Relaxed structures: YScAlN3

Biaxial strain was applied to YScAlN3 in the (001) plane. Positive strain is tensile. Indices refer to the conventional cell of the ordered crystal (Imm2). The atoms and the rest of the lattice relaxed, so that the only stress is the imposed one.

YScAlN3 (Imm2), +1.2% biaxial strain in the (001) plane, relaxed in r2SCAN (VASP):
{"group": "Imm2", "cell": {"a": 3.189, "b": 4.715, "c": 9.45}, "sites": [["Al", "2a", 0, 0, 0.3351], ["N", "2b", 0, 0.5, 0.3438], ["N", "2b", 0, 0.5, 0.6777], ["N", "2b", 0, 0.5, 0.9788], ["Sc", "2a", 0, 0, 0.9986], ["Y", "2a", 0, 0, 0.6661]]}

YScAlN3 (Imm2), +1.2% biaxial strain in the (001) plane, relaxed in PBEsol (VASP):
{"group": "Imm2", "cell": {"a": 3.18, "b": 4.685, "c": 9.39}, "sites": [["Al", "2a", 0, 0, 0.335], ["N", "2b", 0, 0.5, 0.3437], ["N", "2b", 0, 0.5, 0.6763], ["N", "2b", 0, 0.5, 0.9798], ["Sc", "2a", 0, 0, 0.9992], ["Y", "2a", 0, 0, 0.666]]}

YScAlN3 (Imm2), +2.4% biaxial strain in the (001) plane, relaxed in r2SCAN (VASP):
{"group": "Imm2", "cell": {"a": 3.227, "b": 4.771, "c": 9.405}, "sites": [["Al", "2a", 0, 0, 0.3349], ["N", "2b", 0, 0.5, 0.3437], ["N", "2b", 0, 0.5, 0.6772], ["N", "2b", 0, 0.5, 0.9791], ["Sc", "2a", 0, 0, 0.9991], ["Y", "2a", 0, 0, 0.666]]}

YScAlN3 (Imm2), +2.4% biaxial strain in the (001) plane, relaxed in PBEsol (VASP):
{"group": "Imm2", "cell": {"a": 3.217, "b": 4.741, "c": 9.343}, "sites": [["Al", "2a", 0, 0, 0.3347], ["N", "2b", 0, 0.5, 0.3437], ["N", "2b", 0, 0.5, 0.6759], ["N", "2b", 0, 0.5, 0.9801], ["Sc", "2a", 0, 0, 0.9998], ["Y", "2a", 0, 0, 0.6658]]}

YScAlN3 (Imm2), +3.6% biaxial strain in the (001) plane, relaxed in r2SCAN (VASP):
{"group": "Imm2", "cell": {"a": 3.265, "b": 4.827, "c": 9.365}, "sites": [["Al", "2a", 0, 0, 0.3347], ["N", "2b", 0, 0.5, 0.3436], ["N", "2b", 0, 0.5, 0.6767], ["N", "2b", 0, 0.5, 0.9795], ["Sc", "2a", 0, 0, 0.9997], ["Y", "2a", 0, 0, 0.6658]]}

YScAlN3 (Imm2), +3.6% biaxial strain in the (001) plane, relaxed in PBEsol (VASP):
{"group": "Imm2", "cell": {"a": 3.255, "b": 4.796, "c": 9.301}, "sites": [["Al", "2a", 0, 0, 0.3345], ["N", "2b", 0, 0.5, 0.3436], ["N", "2b", 0, 0.5, 0.6754], ["N", "2b", 0, 0.5, 0.9804], ["Sc", "2a", 0, 0, 0.0003], ["Y", "2a", 0, 0, 0.6657]]}

YScAlN3 (Imm2), +3.6% biaxial strain in the (001) plane, other dimensions held, relaxed in r2SCAN (VASP):
{"group": "Imm2", "cell": {"a": 3.265, "b": 4.827, "c": 9.5}, "sites": [["Al", "2a", 0, 0, 0.3352], ["N", "2b", 0, 0.5, 0.3436], ["N", "2b", 0, 0.5, 0.6767], ["N", "2b", 0, 0.5, 0.9794], ["Sc", "2a", 0, 0, 0.9987], ["Y", "2a", 0, 0, 0.6663]]}

YScAlN3 (Imm2), +3.6% biaxial strain in the (001) plane, other dimensions held, relaxed in PBEsol (VASP):
{"group": "Imm2", "cell": {"a": 3.255, "b": 4.796, "c": 9.442}, "sites": [["Al", "2a", 0, 0, 0.3351], ["N", "2b", 0, 0.5, 0.3436], ["N", "2b", 0, 0.5, 0.6753], ["N", "2b", 0, 0.5, 0.9805], ["Sc", "2a", 0, 0, 0.9993], ["Y", "2a", 0, 0, 0.6662]]}
